Relaxed structures: Zr2AlC

A uniaxial stress strained Zr2AlC along [0001]. Positive strain is tensile. Indices refer to the conventional cell of the ordered crystal (P63/mmc). The atoms and the rest of the lattice relaxed, so that the only stress is the imposed one.

Zr2AlC (P63/mmc), -1% uniaxial strain along [0001], relaxed in r2SCAN (VASP):
{"group": "P6_3/mmc", "cell": {"a": 3.326, "c": 14.431}, "sites": [["Al", "2d", "1/3", "2/3", 0.75], ["C", "2a", 0, 0, 0], ["Zr", "4f", "1/3", "2/3", 0.0874]]}

Zr2AlC (P63/mmc), -1% uniaxial strain along [0001], relaxed in PBEsol (VASP):
{"group": "P6_3/mmc", "cell": {"a": 3.298, "c": 14.373}, "sites": [["Al", "2d", "1/3", "2/3", 0.75], ["C", "2a", 0, 0, 0], ["Zr", "4f", "1/3", "2/3", 0.0869]]}

Zr2AlC (P63/mmc), -0.5% uniaxial strain along [0001], relaxed in r2SCAN (VASP):
{"group": "P6_3/mmc", "cell": {"a": 3.323, "c": 14.504}, "sites": [["Al", "2d", "1/3", "2/3", 0.75], ["C", "2a", 0, 0, 0], ["Zr", "4f", "1/3", "2/3", 0.0871]]}

Zr2AlC (P63/mmc), -0.5% uniaxial strain along [0001], relaxed in PBEsol (VASP):
{"group": "P6_3/mmc", "cell": {"a": 3.295, "c": 14.445}, "sites": [["Al", "2d", "1/3", "2/3", 0.75], ["C", "2a", 0, 0, 0], ["Zr", "4f", "1/3", "2/3", 0.0867]]}

Zr2AlC (P63/mmc), +0.5% uniaxial strain along [0001], relaxed in r2SCAN (VASP):
{"group": "P6_3/mmc", "cell": {"a": 3.316, "c": 14.65}, "sites": [["Al", "2d", "1/3", "2/3", 0.75], ["C", "2a", 0, 0, 0], ["Zr", "4f", "1/3", "2/3", 0.0866]]}

Zr2AlC (P63/mmc), +0.5% uniaxial strain along [0001], relaxed in PBEsol (VASP):
{"group": "P6_3/mmc", "cell": {"a": 3.288, "c": 14.59}, "sites": [["Al", "2d", "1/3", "2/3", 0.75], ["C", "2a", 0, 0, 0], ["Zr", "4f", "1/3", "2/3", 0.0862]]}

Zr2AlC (P63/mmc), +1% uniaxial strain along [0001], relaxed in r2SCAN (VASP):
{"group": "P6_3/mmc", "cell": {"a": 3.313, "c": 14.723}, "sites": [["Al", "2d", "1/3", "2/3", 0.75], ["C", "2a", 0, 0, 0], ["Zr", "4f", "1/3", "2/3", 0.0864]]}

Zr2AlC (P63/mmc), +1% uniaxial strain along [0001], relaxed in PBEsol (VASP):
{"group": "P6_3/mmc", "cell": {"a": 3.285, "c": 14.663}, "sites": [["Al", "2d", "1/3", "2/3", 0.75], ["C", "2a", 0, 0, 0], ["Zr", "4f", "1/3", "2/3", 0.0859]]}

Zr2AlC (P63/mmc), +1% uniaxial strain along [0001], other dimensions held, relaxed in r2SCAN (VASP):
{"group": "P6_3/mmc", "cell": {"a": 3.319, "c": 14.723}, "sites": [["Al", "2d", "1/3", "2/3", 0.75], ["C", "2a", 0, 0, 0], ["Zr", "4f", "1/3", "2/3", 0.0863]]}

Zr2AlC (P63/mmc), +1% uniaxial strain along [0001], other dimensions held, relaxed in PBEsol (VASP):
{"group": "P6_3/mmc", "cell": {"a": 3.291, "c": 14.663}, "sites": [["Al", "2d", "1/3", "2/3", 0.75], ["C", "2a", 0, 0, 0], ["Zr", "4f", "1/3", "2/3", 0.0858]]}
